Relaxed structures: Mg2Cd3Te5

In Mg2Cd3Te5, every Mg atom was replaced by Be or Zn. Each began in the structure of Mg2Cd3Te5, and the atoms and the lattice relaxed within its symmetry.

Mg2Cd3Te5 (I-4m2), relaxed in r2SCAN+D3(BJ) (our DFT code):
{"group": "I-4m2", "cell": {"a": 4.595, "c": 32.235}, "sites": [["Cd", "2a", 0, 0, 0], ["Cd", "4e", 0, 0, 0.1993], ["Mg", "4e", 0, 0, 0.4004], ["Te", "2d", 0, 0.5, 0.75], ["Te", "4f", 0, 0.5, 0.1482], ["Te", "4f", 0, 0.5, 0.551]]}

Mg2Cd3Te5 (I-4m2), relaxed in vdW-DF2 (SIESTA):
{"group": "I-4m2", "cell": {"a": 4.79, "c": 33.653}, "sites": [["Cd", "2a", 0, 0, 0], ["Cd", "4e", 0, 0, 0.1986], ["Mg", "4e", 0, 0, 0.4008], ["Te", "2d", 0, 0.5, 0.75], ["Te", "4f", 0, 0.5, 0.1467], ["Te", "4f", 0, 0.5, 0.5518]]}

Be2Cd3Te5 (I-4m2), relaxed in PBEsol (our DFT code):
{"group": "I-4m2", "cell": {"a": 4.289, "c": 31.432}, "sites": [["Be", "4e", 0, 0, 0.097], ["Cd", "2b", 0, 0, 0.5], ["Cd", "4e", 0, 0, 0.3059], ["Te", "2c", 0, 0.5, 0.25], ["Te", "4f", 0, 0.5, 0.0564], ["Te", "4f", 0, 0.5, 0.6376]]}

Zn2Cd3Te5 (I-4m2), relaxed in r2SCAN+D3(BJ) (our DFT code):
{"group": "I-4m2", "cell": {"a": 4.471, "c": 31.897}, "sites": [["Cd", "2b", 0, 0, 0.5], ["Cd", "4e", 0, 0, 0.3031], ["Te", "2c", 0, 0.5, 0.25], ["Te", "4f", 0, 0.5, 0.0533], ["Te", "4f", 0, 0.5, 0.6436], ["Zn", "4e", 0, 0, 0.0984]]}

Zn2Cd3Te5 (I-4m2), relaxed in vdW-DF2 (SIESTA):
{"group": "I-4m2", "cell": {"a": 4.726, "c": 33.491}, "sites": [["Cd", "2a", 0, 0, 0], ["Cd", "4e", 0, 0, 0.1974], ["Te", "2d", 0, 0.5, 0.75], ["Te", "4f", 0, 0.5, 0.1446], ["Te", "4f", 0, 0.5, 0.5528], ["Zn", "4e", 0, 0, 0.4013]]}
